Relaxed structures: TiO2

In TiO2, one Ti atom in 16 was replaced by Mn or Te. All runs used one cell of 48 atoms, in which the atoms and the lattice relaxed.

TiO2 (Pnma), relaxed in r2SCAN0:
{"group": "Pnma", "cell": {"a": 9.384, "b": 2.947, "c": 4.838}, "sites": [["O", "4c", 0.0299, 0.75, 0.2034], ["O", "4c", 0.2325, 0.75, 0.8634], ["Ti", "4c", 0.137, 0.25, 0.0715]]}

Mn substituting for Ti in TiO2 (Pnma), 1 in 16, spin-polarized, relaxed in HSE06:
48
Lattice="-0.0025 5.8955 4.8743 -0.0025 -5.8955 4.8743 9.4137 0 -0.0048" pbc="T T T"
O 7.24 0.737 0.717
O 0.318 -0.686 0.968
O 5.012 -0.745 1.45
O 2.525 0.737 1.655
Ti 5.987 0.737 2.134
Ti 5.988 -2.21 2.15
Ti 3.365 -0.719 2.683
Ti 3.365 2.193 2.683
O 6.897 -3.693 3.163
O 6.867 -0.733 3.166
O 6.867 2.207 3.166
O 4.39 -2.207 3.405
O 4.369 0.737 3.379
O 4.39 3.681 3.405
O 9.107 -2.213 3.9
O 9.104 0.737 3.895
O 9.107 3.687 3.9
O 2.165 -0.747 4.138
O 2.165 2.221 4.138
O 2.153 -3.715 4.17
Ti 8.116 -3.674 4.6
Ti 8.125 -0.732 4.57
Ti 8.125 2.206 4.57
Ti 8.116 5.148 4.6
Mn 1.249 -5.159 5.09
Ti 1.297 -2.224 5.173
Ti 1.315 0.737 5.187
Ti 1.297 3.698 5.173
O 7.253 -2.221 5.606
O 7.247 0.737 5.598
O 7.253 3.695 5.606
O 0.316 -3.735 5.842
O 0.312 -0.741 5.849
O 0.312 2.215 5.849
O 5.009 -3.677 6.324
O 5.016 -0.733 6.346
O 5.016 2.207 6.346
O 2.523 -2.196 6.589
O 2.545 0.737 6.589
O 2.523 3.669 6.589
Ti 5.986 -2.211 7.024
Ti 6.016 0.737 7.015
Ti 3.418 -0.737 7.643
Ti 3.418 2.211 7.643
O 6.895 -0.728 8.037
O 4.405 0.737 8.306
O 9.175 0.737 8.78
O 2.151 -0.707 9.045

Mn substituting for Ti in TiO2 (Pnma), 1 in 16, spin-polarized, relaxed in PBEsol:
48
Lattice="-0.0008 5.8788 4.8687 -0.0008 -5.8788 4.8687 9.4232 0 -0.0016" pbc="T T T"
O 7.245 0.735 0.709
O 0.308 -0.684 0.988
O 5.004 -0.743 1.428
O 2.52 0.735 1.657
Ti 5.991 -2.204 2.136
Ti 5.987 0.735 2.12
Ti 3.375 -0.72 2.692
Ti 3.375 2.19 2.692
O 6.905 -3.683 3.15
O 6.873 -0.73 3.156
O 6.873 2.2 3.156
O 4.409 -2.197 3.425
O 4.385 0.735 3.393
O 4.409 3.667 3.425
O 9.132 -2.207 3.877
O 9.132 0.735 3.873
O 9.132 3.676 3.877
O 2.166 -0.745 4.143
O 2.166 2.215 4.143
O 2.154 -3.714 4.176
Ti 8.131 -3.665 4.581
Ti 8.141 -0.73 4.552
Ti 8.141 2.2 4.552
Ti 8.131 5.135 4.581
Mn 1.255 -5.144 5.101
Ti 1.286 -2.219 5.187
Ti 1.318 0.735 5.191
Ti 1.286 3.689 5.187
O 7.265 -2.214 5.594
O 7.257 0.735 5.582
O 7.265 3.683 5.594
O 0.307 -3.725 5.857
O 0.3 -0.74 5.864
O 0.3 2.21 5.864
O 5.003 -3.666 6.296
O 5.008 -0.731 6.32
O 5.008 2.201 6.32
O 2.532 -2.185 6.592
O 2.552 0.735 6.593
O 2.532 3.655 6.592
Ti 5.99 -2.205 7.004
Ti 6.016 0.735 6.994
Ti 3.43 -0.735 7.651
Ti 3.43 2.205 7.651
O 6.905 -0.726 8.019
O 4.429 0.735 8.32
O 9.2 0.735 8.761
O 2.154 -0.695 9.044

Mn substituting for Ti in TiO2 (Pnma), 1 in 16, spin-polarized, relaxed in r2SCAN:
48
Lattice="-0.0036 5.9059 4.8676 -0.0036 -5.9059 4.8676 9.3957 0 -0.007" pbc="T T T"
O 7.193 0.738 0.608
O 0.271 -0.688 1.004
O 4.95 -0.746 1.404
O 2.477 0.738 1.755
Ti 5.967 -2.212 2.045
Ti 5.962 0.738 2.028
Ti 3.36 -0.721 2.777
Ti 3.36 2.197 2.777
O 6.919 -3.7 3.049
O 6.885 -0.734 3.052
O 6.885 2.211 3.052
O 4.433 -2.206 3.435
O 4.408 0.738 3.405
O 4.433 3.683 3.435
O 9.138 0.738 3.85
O 9.14 -2.217 3.855
O 9.14 3.693 3.855
O 2.193 -0.747 4.241
O 2.193 2.223 4.241
O 2.185 -3.725 4.274
Ti 8.109 -3.681 4.493
Ti 8.118 -0.733 4.462
Ti 8.118 2.21 4.462
Ti 8.109 5.157 4.493
Mn 1.249 -5.168 5.161
Ti 1.272 -2.23 5.273
Ti 1.304 0.738 5.276
Ti 1.272 3.707 5.273
O 7.206 -2.225 5.491
O 7.197 0.738 5.479
O 7.206 3.701 5.491
O 0.267 -3.741 5.872
O 0.257 -0.742 5.879
O 0.257 2.219 5.879
O 4.947 -3.683 6.271
O 4.952 -0.734 6.3
O 4.952 2.21 6.3
O 2.483 -2.195 6.691
O 2.506 0.738 6.69
O 2.483 3.672 6.691
Ti 5.963 -2.217 6.913
Ti 5.994 0.738 6.906
Ti 3.425 -0.74 7.729
Ti 3.425 2.216 7.729
O 6.915 -0.729 7.917
O 4.451 0.738 8.332
O 9.209 0.738 8.742
O 2.181 -0.704 9.141

Mn substituting for Ti in TiO2 (Pnma), 1 in 16, spin-polarized, relaxed in r2SCAN+rVV10:
48
Lattice="-0.0047 5.8941 4.829 -0.0047 -5.8941 4.829 9.3041 0 -0.0091" pbc="T T T"
O 0.222 -0.686 1.024
O 4.852 -0.745 1.362
O 2.417 0.737 1.832
O 2.43 -2.232 1.905
Ti 5.89 0.737 1.941
Ti 5.896 -2.207 1.958
Ti 3.336 -0.72 2.824
Ti 3.336 2.193 2.824
O 6.849 -0.733 2.93
O 6.849 2.206 2.93
O 4.439 -2.2 3.434
O 4.411 0.737 3.405
O 4.439 3.673 3.434
O 9.1 -2.213 3.795
O 9.098 0.737 3.791
O 9.1 3.686 3.795
O 2.196 -3.718 4.335
O 2.202 -0.744 4.303
O 2.202 2.218 4.303
O 2.196 5.191 4.335
Ti 8.04 -3.674 4.386
Ti 8.051 -0.732 4.356
Ti 8.051 2.206 4.356
Ti 8.04 5.148 4.386
Mn 1.231 -5.157 5.18
O 7.087 -5.157 5.335
Ti 1.244 -2.227 5.302
Ti 1.279 0.737 5.303
O 7.093 0.737 5.337
Ti 1.244 3.7 5.302
O 7.103 -2.22 5.351
O 7.103 3.693 5.351
O 0.218 -3.734 5.853
O 0.203 -0.741 5.861
O 0.203 2.214 5.861
O 4.847 -3.676 6.191
O 4.852 -0.733 6.222
O 4.852 2.206 6.222
O 2.425 -2.189 6.734
O 2.449 0.737 6.734
Ti 5.891 -2.213 6.787
Ti 5.919 0.737 6.779
Ti 3.405 -0.739 7.736
Ti 3.405 2.212 7.736
O 6.877 -0.729 7.757
O 6.877 2.202 7.757
O 4.458 0.737 8.291
O 9.164 0.737 8.648

Mn substituting for Ti in TiO2 (Pnma), 1 in 16, spin-polarized, relaxed in r2SCAN0:
48
Lattice="-0.0038 5.8807 4.8198 -0.0038 -5.8807 4.8198 9.3748 0 -0.0073" pbc="T T T"
O 7.202 0.735 0.671
O 0.301 -0.684 0.974
O 4.971 -0.743 1.414
O 2.502 0.735 1.669
Ti 5.959 -2.205 2.097
Ti 5.955 0.735 2.081
Ti 3.356 -0.719 2.678
Ti 3.356 2.189 2.678
O 6.876 -3.683 3.089
O 6.846 -0.731 3.092
O 6.846 2.201 3.092
O 4.39 -2.2 3.383
O 4.368 0.735 3.356
O 4.39 3.671 3.383
O 9.087 -2.208 3.837
O 9.085 0.735 3.834
O 9.087 3.678 3.837
O 2.163 -0.744 4.127
O 2.163 2.215 4.127
O 2.153 -3.708 4.16
Ti 8.089 -3.667 4.519
Ti 8.095 -0.731 4.492
Ti 8.095 2.201 4.492
Ti 8.089 5.137 4.519
Mn 1.242 -5.146 5.058
Ti 1.284 -2.219 5.141
Ti 1.284 3.689 5.141
Ti 1.3 0.735 5.153
O 7.213 -2.215 5.506
O 7.206 0.735 5.497
O 7.213 3.685 5.506
O 0.297 -3.727 5.794
O 0.29 -0.74 5.8
O 0.29 2.21 5.8
O 4.967 -3.668 6.234
O 4.972 -0.731 6.257
O 4.972 2.201 6.257
O 2.502 -2.189 6.551
O 2.523 0.735 6.552
O 2.502 3.659 6.551
Ti 5.955 -2.206 6.917
Ti 5.982 0.735 6.908
Ti 3.407 -0.734 7.582
Ti 3.407 2.204 7.582
O 6.872 -0.727 7.909
O 4.405 0.735 8.229
O 9.153 0.735 8.665
O 2.149 -0.702 8.98

Te substituting for Ti in TiO2 (Pnma), 1 in 16, relaxed in HSE06:
48
Lattice="-0.0174 5.9822 4.9459 -0.0174 -5.9822 4.9459 9.4678 0 -0.0337" pbc="T T T"
O 7.275 0.748 0.734
O 0.353 -0.729 0.953
O 5.054 -0.729 1.492
O 2.548 0.748 1.836
Ti 6.032 -2.213 2.156
Ti 6.047 0.748 2.151
Ti 3.455 -0.761 2.833
Ti 3.455 2.257 2.833
O 6.871 -3.73 3.199
O 6.919 -0.751 3.188
O 6.919 2.247 3.188
O 4.463 -2.214 3.412
O 4.463 3.71 3.412
O 4.439 0.748 3.451
O 9.093 -2.238 3.973
O 9.101 0.748 3.974
O 9.093 3.734 3.973
O 2.241 -3.344 4.067
O 2.241 4.84 4.067
O 2.188 -0.674 4.242
O 2.188 2.169 4.242
Ti 8.085 -3.736 4.599
Ti 8.134 -0.765 4.637
Ti 8.134 2.261 4.637
Ti 8.085 5.231 4.599
Te 1.38 -5.234 5.193
Ti 1.341 -2.176 5.222
Ti 1.341 3.672 5.222
Ti 1.233 0.748 5.257
O 7.239 -2.242 5.665
O 7.23 0.748 5.685
O 7.239 3.738 5.665
O 0.336 -3.758 5.899
O 0.278 -0.738 5.924
O 0.278 2.233 5.924
O 5.036 -3.758 6.438
O 5.019 -0.748 6.436
O 5.019 2.244 6.436
O 2.567 -2.294 6.63
O 2.567 3.789 6.63
O 2.464 0.748 6.735
Ti 6.014 -2.273 7.102
Ti 6.003 0.748 7.066
Ti 3.404 -0.756 7.654
Ti 3.404 2.251 7.654
O 6.854 -0.756 8.145
O 4.313 0.748 8.383
O 8.974 0.748 8.836

Te substituting for Ti in TiO2 (Pnma), 1 in 16, relaxed in PBEsol:
48
Lattice="-0.0149 5.9613 4.9311 -0.0149 -5.9613 4.9311 9.4697 0 -0.0287" pbc="T T T"
O 7.275 0.745 0.707
O 0.317 -0.743 0.967
O 5.031 -0.73 1.465
O 2.566 0.745 1.836
Ti 6.029 -2.209 2.129
Ti 6.031 0.745 2.117
Ti 3.457 -0.757 2.848
Ti 3.457 2.247 2.848
O 6.882 -3.719 3.161
O 6.924 -0.746 3.152
O 6.924 2.236 3.152
O 4.481 -2.212 3.43
O 4.481 3.702 3.43
O 4.459 0.745 3.469
O 9.122 -2.224 3.934
O 9.133 0.745 3.939
O 9.122 3.714 3.934
O 2.264 -3.376 4.125
O 2.264 4.866 4.125
O 2.19 -0.677 4.252
O 2.19 2.167 4.252
Ti 8.105 -3.719 4.575
Ti 8.143 -0.757 4.595
Ti 8.143 2.248 4.595
Ti 8.105 5.21 4.575
Te 1.395 -5.216 5.15
Ti 1.313 -2.171 5.253
Ti 1.234 0.745 5.264
Ti 1.313 3.662 5.253
O 7.238 -2.233 5.621
O 7.231 0.745 5.639
O 7.238 3.723 5.621
O 0.303 -3.728 5.898
O 0.255 -0.732 5.937
O 0.255 2.222 5.937
O 5.016 -3.741 6.396
O 5.003 -0.747 6.392
O 5.003 2.238 6.392
O 2.55 -2.275 6.662
O 2.462 0.745 6.747
O 2.55 3.766 6.662
Ti 6.012 0.745 7.035
Ti 6.014 -2.262 7.06
Ti 3.431 -0.754 7.649
Ti 3.431 2.245 7.649
O 6.867 -0.752 8.092
O 4.357 0.745 8.38
O 9.005 0.745 8.774

Te substituting for Ti in TiO2 (Pnma), 1 in 16, relaxed in r2SCAN:
48
Lattice="-0.0231 5.9909 4.9219 -0.0231 -5.9909 4.9219 9.4977 0 -0.0442" pbc="T T T"
O 7.282 0.749 0.661
O 0.322 -0.733 0.971
O 5.029 -0.732 1.441
O 2.542 0.749 1.87
Ti 6.037 -2.218 2.07
Ti 6.043 0.749 2.066
Ti 3.463 -0.762 2.878
Ti 3.463 2.259 2.878
O 6.9 -3.735 3.11
O 6.945 -0.75 3.101
O 6.945 2.248 3.101
O 4.506 -2.216 3.422
O 4.506 3.714 3.422
O 4.475 0.749 3.459
O 9.149 -2.239 3.906
O 9.157 0.749 3.909
O 9.149 3.737 3.906
O 2.281 -3.369 4.14
O 2.281 4.867 4.14
O 2.202 -0.677 4.279
O 2.202 2.175 4.279
Ti 8.116 -3.74 4.513
Ti 8.163 -0.762 4.537
Ti 8.163 2.26 4.537
Ti 8.116 5.238 4.513
Te 1.379 -5.242 5.194
Ti 1.321 -2.181 5.266
Ti 1.231 0.749 5.299
Ti 1.321 3.679 5.266
O 7.242 -2.244 5.567
O 7.236 0.749 5.585
O 7.242 3.742 5.567
O 0.299 -3.76 5.893
O 0.243 -0.736 5.929
O 0.243 2.234 5.929
O 5.006 -3.761 6.363
O 4.991 -0.75 6.364
O 4.991 2.248 6.364
O 2.542 -2.29 6.676
O 2.542 3.787 6.676
O 2.453 0.749 6.771
Ti 6.014 -2.275 6.992
Ti 6.013 0.749 6.967
Ti 3.431 -0.76 7.678
Ti 3.431 2.258 7.678
O 6.877 -0.759 8.031
O 4.367 0.749 8.374
O 9.01 0.749 8.733

Te substituting for Ti in TiO2 (Pnma), 1 in 16, relaxed in r2SCAN+rVV10:
48
Lattice="-0.0212 5.9757 4.8803 -0.0212 -5.9757 4.8803 9.3692 0 -0.0408" pbc="T T T"
O 0.255 -0.731 0.995
O 4.887 -0.73 1.394
O 2.473 -2.203 1.892
Ti 5.936 -2.214 1.946
O 2.453 0.747 1.988
Ti 5.94 0.747 1.951
O 6.897 -0.747 2.936
O 6.897 2.241 2.936
Ti 3.428 -0.76 2.956
Ti 3.428 2.254 2.956
O 4.513 -2.209 3.428
O 4.513 3.703 3.428
O 4.476 0.747 3.465
O 9.095 -2.233 3.833
O 9.103 0.747 3.84
O 9.095 3.727 3.833
O 2.328 -3.365 4.274
O 2.328 4.859 4.274
Ti 8.025 -3.731 4.375
Ti 8.068 -0.756 4.393
O 2.216 -0.674 4.383
O 2.216 2.168 4.383
Ti 8.068 2.25 4.393
Ti 8.025 5.225 4.375
Te 1.367 -5.229 5.235
Ti 1.285 -2.178 5.328
Ti 1.285 3.672 5.328
O 7.114 -5.229 5.401
O 7.1 -2.24 5.383
Ti 1.202 0.747 5.369
O 7.09 0.747 5.395
O 7.1 3.734 5.383
O 0.234 -3.75 5.875
O 0.17 -0.734 5.915
O 0.17 2.228 5.915
O 4.866 -3.752 6.274
O 4.855 -0.75 6.273
O 4.855 2.244 6.273
O 2.452 -2.278 6.773
Ti 5.915 -2.268 6.826
Ti 5.921 0.747 6.812
O 2.368 0.747 6.871
Ti 3.41 -0.762 7.717
Ti 3.41 2.256 7.717
O 6.833 -0.757 7.822
O 6.833 2.251 7.822
O 4.392 0.747 8.337
O 8.953 0.747 8.603

Te substituting for Ti in TiO2 (Pnma), 1 in 16, relaxed in r2SCAN0:
48
Lattice="-0.025 5.968 4.8906 -0.025 -5.968 4.8906 9.4343 0 -0.048" pbc="T T T"
O 7.245 0.746 0.692
O 0.348 -0.716 0.946
O 5.012 -0.726 1.453
O 2.525 0.746 1.833
Ti 6 -2.208 2.101
Ti 6.013 0.746 2.1
Ti 3.445 -0.762 2.817
Ti 3.445 2.254 2.817
O 6.842 -3.72 3.126
O 6.891 -0.749 3.118
O 6.891 2.241 3.118
O 4.461 -2.208 3.382
O 4.432 0.746 3.42
O 4.461 3.7 3.382
O 9.069 -2.233 3.904
O 9.073 0.746 3.904
O 9.069 3.725 3.904
O 2.242 -3.326 4.045
O 2.242 4.818 4.045
O 2.178 -0.67 4.218
O 2.178 2.162 4.218
Ti 8.056 -3.73 4.518
Ti 8.056 5.222 4.518
Ti 8.099 -0.761 4.562
Ti 8.099 2.253 4.562
Te 1.372 -5.222 5.146
Ti 1.32 -2.17 5.173
Ti 1.215 0.746 5.215
Ti 1.32 3.662 5.173
O 7.202 -2.239 5.568
O 7.191 0.746 5.587
O 7.202 3.731 5.568
O 0.323 -3.76 5.837
O 0.256 -0.735 5.874
O 0.256 2.227 5.874
O 4.987 -3.75 6.344
O 4.973 -0.749 6.337
O 4.973 2.241 6.337
O 2.542 -2.29 6.579
O 2.542 3.782 6.579
O 2.438 0.746 6.689
Ti 5.975 -2.268 6.992
Ti 5.958 0.746 6.963
Ti 3.387 -0.757 7.58
Ti 3.387 2.249 7.58
O 6.817 -0.756 8.017
O 4.313 0.746 8.291
O 8.928 0.746 8.699
